Al2PAs (R3m)

The starting structure is that of AlAs (F-43m), with half of the As replaced by P in one ordered arrangement.

How was it computed?
Our DFT code relaxed the cell in PBE, with our DFT code's soft PAW datasets, plane waves to 420 eV, Gaussian smearing of 0.02 eV. That geometry also served for G0W0@PBE (VASP). A copy was also relaxed with the machine-learned potential PET-OMAD-S and LAK (VASP).

The G0W0@PBE gap is rough, as its k-mesh is coarse. The formation energy's elemental references include orthorhombic P.

Where are the atoms?
The crystal is trigonal (R3m). Its primitive cell in POSCAR format:
Al2PAs
1.0
1.9854 1.1463 6.4871
-1.9854 1.1463 6.4871
0 -2.2925 6.4871
Al P As
2 1 1
Direct
0.9975 0.9975 0.9975
0.5026 0.5026 0.5026
0.6252 0.6252 0.6252
0.1247 0.1247 0.1247

What does the calculation predict?
Property | Method and value
Band gap (eV) | PBE gives 1.42, G0W0@PBE gives 2.09, LAK gives 2.13
Formation energy (eV/atom) | PBE gives −0.555, PET-OMAD-S gives −0.493
Volume per atom (Å³) | PBE gives 22.14, PET-OMAD-S gives 21.63, LAK gives 22.11
Mean static permittivity | PBE gives 11.0
Bulk modulus (GPa) | PBE gives 75, PET-OMAD-S gives 76
Harmonic-mean electron mass (m_e) | PBE gives 0.326
Harmonic-mean hole mass (m_e) | PBE gives 0.28
Mean electronic permittivity | PBE gives 8.76

In PBE the gap is indirect; the valence edge is mainly As p.

What is known of its stability?
At 0 K, PBE finds no imaginary vibration at the zone centre.

Computing times, on virtual CPUs of a shared Intel Xeon (Granite Rapids) server
Method | k-points | One run
PBE (our DFT code) | 9×9×9 | 34 s on 1 CPU
LAK (VASP) | 9×9×9 | not given
HSE06@PBE (GPAW) | 5×5×5 | not given
G0W0@PBE (VASP) | 4×4×4 | not given
PET-OMAD-S | n/a | under 1 s on 1 CPU
One run is the wall time to compute the 4-atom cell from scratch, at fixed geometry with those k-points, plus any analysis of its bands, orbitals and charges, which differs between methods.